Relaxed structures: Lu8O8H7F

Hydrostatic pressure was applied to Lu8O8H7F. The atoms and the lattice relaxed at each pressure.

Lu8O8H7F (R3m), relaxed in r2SCAN+SOC:
{"group": "R3m", "cell": {"a": 7.351, "c": 18.093}, "sites": [["F", "3a", 0, 0, 0.3659], ["H", "3a", 0, 0, 0.6328], ["H", "9b", 0.0007, 0.5004, 0.3678], ["H", "9b", 0.0082, 0.5041, 0.6323], ["Lu", "3a", 0, 0, 0.2426], ["Lu", "3a", 0, 0, 0.7555], ["Lu", "9b", 0.0018, 0.5009, 0.7558], ["Lu", "9b", 0.1674, 0.3347, 0.5781], ["O", "3a", 0, 0, 0.1181], ["O", "3a", 0, 0, 0.8812], ["O", "9b", 0.0008, 0.5004, 0.8816], ["O", "9b", 0.1669, 0.3339, 0.4522]]}

Lu8O8H7F (R3m), at 5 GPa, relaxed in HSE06:
{"group": "R3m", "cell": {"a": 7.308, "c": 17.91}, "sites": [["F", "3a", 0, 0, 0.3661], ["H", "3a", 0, 0, 0.6327], ["H", "9b", 0.0004, 0.5002, 0.3679], ["H", "9b", 0.0076, 0.5038, 0.6321], ["Lu", "3a", 0, 0, 0.2428], ["Lu", "3a", 0, 0, 0.7552], ["Lu", "9b", 0.0018, 0.5009, 0.7555], ["Lu", "9b", 0.1673, 0.3346, 0.5785], ["O", "3a", 0, 0, 0.1177], ["O", "3a", 0, 0, 0.8817], ["O", "9b", 0.0006, 0.5003, 0.8819], ["O", "9b", 0.1671, 0.3343, 0.452]]}

Lu8O8H7F (R3m), at 5 GPa, relaxed in PBEsol:
{"group": "R3m", "cell": {"a": 7.247, "c": 17.735}, "sites": [["F", "3a", 0, 0, 0.8662], ["H", "3a", 0, 0, 0.1326], ["H", "9b", 0.0002, 0.5001, 0.8681], ["H", "9b", 0.0076, 0.5038, 0.1319], ["Lu", "3a", 0, 0, 0.2547], ["Lu", "3a", 0, 0, 0.743], ["Lu", "9b", 0.0022, 0.5011, 0.2551], ["Lu", "9b", 0.1673, 0.3347, 0.079], ["O", "3a", 0, 0, 0.3821], ["O", "3a", 0, 0, 0.6176], ["O", "9b", 0.0003, 0.5001, 0.3821], ["O", "9b", 0.1673, 0.3345, 0.9518]]}

Lu8O8H7F (R3m), at 5 GPa, relaxed in r2SCAN:
{"group": "R3m", "cell": {"a": 7.282, "c": 17.83}, "sites": [["F", "3a", 0, 0, 0.6338], ["H", "3a", 0, 0, 0.3673], ["H", "9b", 0.1669, 0.3337, 0.9655], ["H", "9b", 0.1704, 0.3408, 0.7011], ["Lu", "3a", 0, 0, 0.2452], ["Lu", "3a", 0, 0, 0.7571], ["Lu", "9b", 0.0013, 0.5007, 0.7544], ["Lu", "9b", 0.1676, 0.3352, 0.5782], ["O", "3a", 0, 0, 0.1181], ["O", "3a", 0, 0, 0.8824], ["O", "9b", 0.0009, 0.5005, 0.8815], ["O", "9b", 0.1669, 0.3338, 0.4513]]}

Lu8O8H7F (R3m), at 5 GPa, relaxed in r2SCAN+SOC:
{"group": "R3m", "cell": {"a": 7.277, "c": 17.819}, "sites": [["F", "3a", 0, 0, 0.1338], ["H", "3a", 0, 0, 0.8672], ["H", "9b", 0.1669, 0.3337, 0.4655], ["H", "9b", 0.1705, 0.341, 0.2011], ["Lu", "3a", 0, 0, 0.2571], ["Lu", "3a", 0, 0, 0.7453], ["Lu", "9b", 0.0013, 0.5007, 0.2544], ["Lu", "9b", 0.1676, 0.3353, 0.0783], ["O", "3a", 0, 0, 0.3824], ["O", "3a", 0, 0, 0.6182], ["O", "9b", 0.0009, 0.5005, 0.3815], ["O", "9b", 0.1669, 0.3339, 0.9513]]}

Lu8O8H7F (R3m), at 10 GPa, relaxed in HSE06:
{"group": "R3m", "cell": {"a": 7.242, "c": 17.664}, "sites": [["F", "3a", 0, 0, 0.6336], ["H", "3a", 0, 0, 0.3675], ["H", "9b", 0.1668, 0.3335, 0.9652], ["H", "9b", 0.1702, 0.3404, 0.7014], ["Lu", "3a", 0, 0, 0.2454], ["Lu", "3a", 0, 0, 0.757], ["Lu", "9b", 0.0013, 0.5006, 0.7541], ["Lu", "9b", 0.1676, 0.3352, 0.5785], ["O", "3a", 0, 0, 0.1177], ["O", "3a", 0, 0, 0.8827], ["O", "9b", 0.0012, 0.5006, 0.8817], ["O", "9b", 0.1668, 0.3337, 0.4511]]}

Lu8O8H7F (R3m), at 10 GPa, relaxed in PBEsol:
{"group": "R3m", "cell": {"a": 7.183, "c": 17.496}, "sites": [["F", "3a", 0, 0, 0.8666], ["H", "3a", 0, 0, 0.1323], ["H", "9b", 0.007, 0.5035, 0.1317], ["H", "9b", 0.1667, 0.3333, 0.2017], ["Lu", "3a", 0, 0, 0.254], ["Lu", "3a", 0, 0, 0.7432], ["Lu", "9b", 0.0023, 0.5012, 0.2545], ["Lu", "9b", 0.1673, 0.3346, 0.0797], ["O", "3a", 0, 0, 0.3825], ["O", "3a", 0, 0, 0.6172], ["O", "9b", 0, 0.5, 0.3824], ["O", "9b", 0.1674, 0.3348, 0.9515]]}

Lu8O8H7F (R3m), at 10 GPa, relaxed in r2SCAN:
{"group": "R3m", "cell": {"a": 7.218, "c": 17.594}, "sites": [["F", "3a", 0, 0, 0.6335], ["H", "3a", 0, 0, 0.3674], ["H", "9b", 0.1668, 0.3335, 0.9653], ["H", "9b", 0.1702, 0.3404, 0.7013], ["Lu", "3a", 0, 0, 0.2459], ["Lu", "3a", 0, 0, 0.7568], ["Lu", "9b", 0.0013, 0.5006, 0.7538], ["Lu", "9b", 0.1677, 0.3354, 0.5788], ["O", "3a", 0, 0, 0.1177], ["O", "3a", 0, 0, 0.8828], ["O", "9b", 0.0012, 0.5006, 0.8818], ["O", "9b", 0.1668, 0.3336, 0.451]]}

Lu8O8H7F (R3m), at 10 GPa, relaxed in r2SCAN+SOC:
{"group": "R3m", "cell": {"a": 7.213, "c": 17.584}, "sites": [["F", "3a", 0, 0, 0.6335], ["H", "3a", 0, 0, 0.3674], ["H", "9b", 0.1668, 0.3335, 0.9653], ["H", "9b", 0.1702, 0.3405, 0.7012], ["Lu", "3a", 0, 0, 0.2459], ["Lu", "3a", 0, 0, 0.7569], ["Lu", "9b", 0.0013, 0.5006, 0.7537], ["Lu", "9b", 0.1677, 0.3354, 0.5789], ["O", "3a", 0, 0, 0.1177], ["O", "3a", 0, 0, 0.8828], ["O", "9b", 0.0012, 0.5006, 0.8818], ["O", "9b", 0.1668, 0.3336, 0.451]]}

Lu8O8H7F (R3m), at 15 GPa, relaxed in HSE06:
{"group": "R3m", "cell": {"a": 7.184, "c": 17.449}, "sites": [["F", "3a", 0, 0, 0.1333], ["H", "3a", 0, 0, 0.8677], ["H", "9b", 0.1667, 0.3334, 0.465], ["H", "9b", 0.17, 0.3399, 0.2016], ["Lu", "3a", 0, 0, 0.2568], ["Lu", "3a", 0, 0, 0.746], ["Lu", "9b", 0.0012, 0.5006, 0.2536], ["Lu", "9b", 0.1677, 0.3354, 0.079], ["O", "3a", 0, 0, 0.3831], ["O", "3a", 0, 0, 0.6173], ["O", "9b", 0.0015, 0.5007, 0.382], ["O", "9b", 0.1667, 0.3334, 0.9508]]}

Lu8O8H7F (R3m), at 15 GPa, relaxed in PBEsol:
{"group": "R3m", "cell": {"a": 7.127, "c": 17.285}, "sites": [["F", "3a", 0, 0, 0.6331], ["H", "3a", 0, 0, 0.3679], ["H", "9b", 0.0001, 0.5001, 0.6314], ["H", "9b", 0.1699, 0.3398, 0.7019], ["Lu", "3a", 0, 0, 0.2465], ["Lu", "3a", 0, 0, 0.7566], ["Lu", "9b", 0.0012, 0.5006, 0.7531], ["Lu", "9b", 0.1679, 0.3358, 0.5794], ["O", "3a", 0, 0, 0.1171], ["O", "3a", 0, 0, 0.8832], ["O", "9b", 0.0002, 0.5001, 0.1174], ["O", "9b", 0.0016, 0.5008, 0.8821]]}

Lu8O8H7F (R3m), at 15 GPa, relaxed in r2SCAN:
{"group": "R3m", "cell": {"a": 7.162, "c": 17.387}, "sites": [["F", "3a", 0, 0, 0.6332], ["H", "3a", 0, 0, 0.3676], ["H", "9b", 0.1667, 0.3334, 0.965], ["H", "9b", 0.17, 0.3399, 0.7015], ["Lu", "3a", 0, 0, 0.2464], ["Lu", "3a", 0, 0, 0.7567], ["Lu", "9b", 0.0012, 0.5006, 0.7532], ["Lu", "9b", 0.1678, 0.3356, 0.5793], ["O", "3a", 0, 0, 0.1173], ["O", "3a", 0, 0, 0.8831], ["O", "9b", 0.0014, 0.5007, 0.8821], ["O", "9b", 0.1667, 0.3334, 0.4507]]}

Lu8O8H7F (R3m), at 15 GPa, relaxed in r2SCAN+SOC:
{"group": "R3m", "cell": {"a": 7.157, "c": 17.377}, "sites": [["F", "3a", 0, 0, 0.6332], ["H", "3a", 0, 0, 0.3676], ["H", "9b", 0.1667, 0.3334, 0.9651], ["H", "9b", 0.17, 0.34, 0.7015], ["Lu", "3a", 0, 0, 0.2464], ["Lu", "3a", 0, 0, 0.7567], ["Lu", "9b", 0.0013, 0.5006, 0.7532], ["Lu", "9b", 0.1678, 0.3356, 0.5794], ["O", "3a", 0, 0, 0.1173], ["O", "3a", 0, 0, 0.8831], ["O", "9b", 0.0014, 0.5007, 0.8821], ["O", "9b", 0.1667, 0.3334, 0.4507]]}

Lu8O8H7F (R3m), at 20 GPa, relaxed in HSE06:
{"group": "R3m", "cell": {"a": 7.132, "c": 17.255}, "sites": [["F", "3a", 0, 0, 0.633], ["H", "3a", 0, 0, 0.368], ["H", "9b", 0.0001, 0.5, 0.6314], ["H", "9b", 0.1697, 0.3394, 0.7019], ["Lu", "3a", 0, 0, 0.2464], ["Lu", "3a", 0, 0, 0.7567], ["Lu", "9b", 0.0012, 0.5006, 0.7531], ["Lu", "9b", 0.1677, 0.3355, 0.5795], ["O", "3a", 0, 0, 0.117], ["O", "3a", 0, 0, 0.8834], ["O", "9b", 0.0001, 0.5001, 0.1172], ["O", "9b", 0.0016, 0.5008, 0.8822]]}

Lu8O8H7F (R3m), at 20 GPa, relaxed in PBEsol:
{"group": "R3m", "cell": {"a": 7.076, "c": 17.095}, "sites": [["F", "3a", 0, 0, 0.1328], ["H", "3a", 0, 0, 0.8682], ["H", "9b", 0.0002, 0.5001, 0.131], ["H", "9b", 0.1697, 0.3393, 0.2022], ["Lu", "3a", 0, 0, 0.2565], ["Lu", "3a", 0, 0, 0.747], ["Lu", "9b", 0.0012, 0.5006, 0.2526], ["Lu", "9b", 0.168, 0.336, 0.0798], ["O", "3a", 0, 0, 0.3835], ["O", "3a", 0, 0, 0.6167], ["O", "9b", 0.0004, 0.5002, 0.6171], ["O", "9b", 0.0018, 0.5009, 0.3823]]}

Lu8O8H7F (R3m), at 20 GPa, relaxed in r2SCAN:
{"group": "R3m", "cell": {"a": 7.111, "c": 17.199}, "sites": [["F", "3a", 0, 0, 0.6329], ["H", "3a", 0, 0, 0.3679], ["H", "9b", 0.0001, 0.5, 0.6314], ["H", "9b", 0.1697, 0.3395, 0.7018], ["Lu", "3a", 0, 0, 0.2469], ["Lu", "3a", 0, 0, 0.7565], ["Lu", "9b", 0.0012, 0.5006, 0.7527], ["Lu", "9b", 0.1679, 0.3357, 0.5798], ["O", "3a", 0, 0, 0.1169], ["O", "3a", 0, 0, 0.8834], ["O", "9b", 0.0002, 0.5001, 0.1172], ["O", "9b", 0.0016, 0.5008, 0.8823]]}

Lu8O8H7F (R3m), at 20 GPa, relaxed in r2SCAN+SOC:
{"group": "R3m", "cell": {"a": 7.106, "c": 17.19}, "sites": [["F", "3a", 0, 0, 0.1329], ["H", "3a", 0, 0, 0.8679], ["H", "9b", 0.0001, 0.5, 0.1315], ["H", "9b", 0.1698, 0.3396, 0.2018], ["Lu", "3a", 0, 0, 0.2565], ["Lu", "3a", 0, 0, 0.7469], ["Lu", "9b", 0.0012, 0.5006, 0.2527], ["Lu", "9b", 0.1679, 0.3358, 0.0798], ["O", "3a", 0, 0, 0.3834], ["O", "3a", 0, 0, 0.617], ["O", "9b", 0.0002, 0.5001, 0.6172], ["O", "9b", 0.0016, 0.5008, 0.3823]]}
